Relaxed structures: LuBiO4

In LuBiO4, a fraction x of the Bi atoms was replaced by Sb. Every composition used one cell of 12 atoms with 2 of these sites, and the atoms and the lattice relaxed.

LuBiO4 (C2/c), relaxed in BEEF-vdW (VASP):
{"group": "C2/c", "cell": {"a": 7.322, "b": 11.204, "c": 5.288, "beta": 132.24}, "sites": [["Bi", "4e", 0, 0.3909, 0.25], ["Lu", "4e", 0, 0.1333, 0.75], ["O", "8f", 0.1857, 0.281, 0.1737], ["O", "8f", 0.2446, 0.0284, 0.2631]]}

LuBiO4 (C2/c), relaxed in r2SCAN+D3(BJ)-ATM (our DFT code):
{"group": "C2/c", "cell": {"a": 7.158, "b": 10.944, "c": 5.193, "beta": 131.86}, "sites": [["Bi", "4e", 0, 0.3931, 0.25], ["Lu", "4e", 0, 0.1337, 0.75], ["O", "8f", 0.1832, 0.2802, 0.173], ["O", "8f", 0.2479, 0.0276, 0.2612]]}

Lu2BiSbO8 (C2), relaxed in PBEsol (our DFT code):
{"group": "C2", "cell": {"a": 7.002, "b": 10.853, "c": 5.112, "beta": 130.68}, "sites": [["Bi", "2a", 0, 0.3968, 0], ["Lu", "2a", 0, 0.8622, 0], ["Lu", "2b", 0, 0.1361, 0.5], ["O", "4c", 0.1716, 0.7154, 0.4286], ["O", "4c", 0.1756, 0.2811, 0.9065], ["O", "4c", 0.2434, 0.5323, 0.9817], ["O", "4c", 0.2472, 0.4741, 0.4985], ["Sb", "2b", 0, 0.599, 0.5]]}

Lu2BiSbO8 (C2), relaxed in BEEF-vdW (VASP):
{"group": "C2", "cell": {"a": 7.131, "b": 11.103, "c": 5.184, "beta": 130.78}, "sites": [["Bi", "2a", 0, 0.397, 0], ["Lu", "2a", 0, 0.8613, 0], ["Lu", "2b", 0, 0.1367, 0.5], ["O", "4c", 0.1705, 0.7128, 0.4275], ["O", "4c", 0.1743, 0.2832, 0.9042], ["O", "4c", 0.2419, 0.5339, 0.9765], ["O", "4c", 0.249, 0.473, 0.4971], ["Sb", "2b", 0, 0.5995, 0.5]]}

Lu2BiSbO8 (C2), relaxed in r2SCAN+D3(BJ)-ATM (our DFT code):
{"group": "C2", "cell": {"a": 6.993, "b": 10.861, "c": 5.103, "beta": 130.62}, "sites": [["Bi", "2a", 0, 0.3977, 0], ["Lu", "2a", 0, 0.8618, 0], ["Lu", "2b", 0, 0.1363, 0.5], ["O", "4c", 0.1695, 0.714, 0.4274], ["O", "4c", 0.1732, 0.2826, 0.9049], ["O", "4c", 0.2416, 0.5331, 0.9794], ["O", "4c", 0.2455, 0.4734, 0.4966], ["Sb", "2b", 0, 0.5983, 0.5]]}

Lu2BiSbO8 (C2), relaxed in revPBE0+SOC (our DFT code):
{"group": "C2", "cell": {"a": 7.041, "b": 11.005, "c": 5.107, "beta": 130.51}, "sites": [["Bi", "2a", 0, 0.3996, 0], ["Lu", "2a", 0, 0.8599, 0], ["Lu", "2b", 0, 0.138, 0.5], ["O", "4c", 0.1668, 0.7107, 0.4232], ["O", "4c", 0.1699, 0.2859, 0.9046], ["O", "4c", 0.2393, 0.5341, 0.9746], ["O", "4c", 0.2433, 0.4718, 0.4908], ["Sb", "2b", 0, 0.5977, 0.5]]}

LuSbO4 (C2/c), relaxed in PBEsol (our DFT code):
{"group": "C2/c", "cell": {"a": 6.867, "b": 10.771, "c": 5.016, "beta": 129.56}, "sites": [["Lu", "4e", 0, 0.1406, 0.75], ["O", "8f", 0.1642, 0.2868, 0.1635], ["O", "8f", 0.2384, 0.4689, 0.7373], ["Sb", "4e", 0, 0.4045, 0.25]]}

LuSbO4 (C2/c), relaxed in r2SCAN (our DFT code):
{"group": "C2/c", "cell": {"a": 6.871, "b": 10.808, "c": 5.01, "beta": 129.45}, "sites": [["Lu", "4e", 0, 0.1414, 0.75], ["O", "8f", 0.1623, 0.2886, 0.1627], ["O", "8f", 0.2359, 0.4681, 0.7358], ["Sb", "4e", 0, 0.4057, 0.25]]}

LuSbO4 (C2/c), relaxed in BEEF-vdW (VASP):
{"group": "C2/c", "cell": {"a": 6.974, "b": 10.988, "c": 5.071, "beta": 129.43}, "sites": [["Lu", "4e", 0, 0.1424, 0.75], ["O", "8f", 0.1626, 0.2892, 0.1626], ["O", "8f", 0.2364, 0.4678, 0.736], ["Sb", "4e", 0, 0.4057, 0.25]]}

LuSbO4 (C2/c), relaxed in r2SCAN+D3(BJ)-ATM (our DFT code):
{"group": "C2/c", "cell": {"a": 6.858, "b": 10.775, "c": 5.003, "beta": 129.49}, "sites": [["Lu", "4e", 0, 0.141, 0.75], ["O", "8f", 0.1626, 0.2881, 0.1632], ["O", "8f", 0.2363, 0.4683, 0.7357], ["Sb", "4e", 0, 0.4053, 0.25]]}

LuSbO4 (C2/c), relaxed in revPBE0+SOC (our DFT code):
{"group": "C2/c", "cell": {"a": 6.905, "b": 10.905, "c": 5.012, "beta": 129.27}, "sites": [["Lu", "4e", 0, 0.1433, 0.75], ["O", "8f", 0.161, 0.2909, 0.1627], ["O", "8f", 0.233, 0.4673, 0.734], ["Sb", "4e", 0, 0.4071, 0.25]]}
